Monoclinic Pd2AsSe from first principles

The starting structure is a calculated one from the Alexandria database (agm003624148).

Method
We optimised the atoms and lattice with plane-wave r2SCAN in our DFT code, keeping the symmetry. We then ran the hybrid HSE06 (our DFT code) on the result. For comparison we relaxed it with PBEsol (our DFT code) and the machine-learned potential MACE-MPA-0.

Computing times, on virtual CPUs of a shared AMD EPYC server
Method | k-points | One run
r2SCAN (our DFT code) | 4×5×5 | 2 min on 2 CPUs
r2SCAN (VASP) | 4×5×5 | not given
PBEsol (our DFT code) | 4×5×5 | 1.7 min on 1 CPU
TM (VASP) | 4×5×5 | not given
r2SCAN+rVV10 (our DFT code) | 4×5×5 | 98 s on 2 CPUs
HSE06 (our DFT code) | 4×5×5 | 2.6 min on 8 CPUs
MACE-MPA-0 | n/a | under 1 s on 1 CPU
One run is the wall time to compute the 16-atom cell from scratch, at fixed geometry with those k-points, plus any analysis of its bands, orbitals and charges, which differs between methods.

HSE06 tends to make a metal's bands too wide and its moments too large, so a GGA is often nearer to measurement. The density of states is a broadened average over interpolated bands, and can be 20% or more from the value at the Fermi level itself.

Structure
The crystal is monoclinic (P21/c). Its primitive cell in extended XYZ format, in Å:
16
Lattice="7.9667 0 0.081 0 6.3008 0 -0.7026 0 5.7805" pbc="T T T"
As 0.668 0.526 1.838
As 6.596 5.775 4.024
As 6.948 3.676 1.133
As 0.316 2.625 4.728
Se 2.718 3.615 1.61
Se 4.546 2.686 4.251
Se 4.897 0.464 1.361
Se 2.367 5.836 4.5
Pd 0.548 4.454 2.919
Pd 6.716 1.846 2.943
Pd 6.365 1.304 5.833
Pd 0.899 4.997 0.029
Pd 2.654 1.4 0.374
Pd 4.611 4.901 5.487
Pd 4.962 4.55 2.597
Pd 2.302 1.751 3.265

Stability
At 0 K, PBEsol finds no imaginary vibration at the zone centre.

Properties
Property | r2SCAN | HSE06 | PBEsol | MACE-MPA-0
Formation energy (eV/atom) | −0.340 | n/a | −0.344 | −0.334
Volume per atom (Å³) | 18.16 | n/a | 17.57 | 18.39
Bulk modulus (GPa) | n/a | n/a | 110 | 83
Density of states within 0.4 eV of E_F (states/eV per atom) | 0.46 | 0.36 | 0.48 | n/a
Shear modulus (GPa) | n/a | n/a | 28 | 22
Debye temperature from elasticity (K) | n/a | n/a | 232 | 210
Highest phonon at Γ (cm⁻¹) | n/a | n/a | 219 | 189

It has no band gap in r2SCAN. It has none in HSE06 either.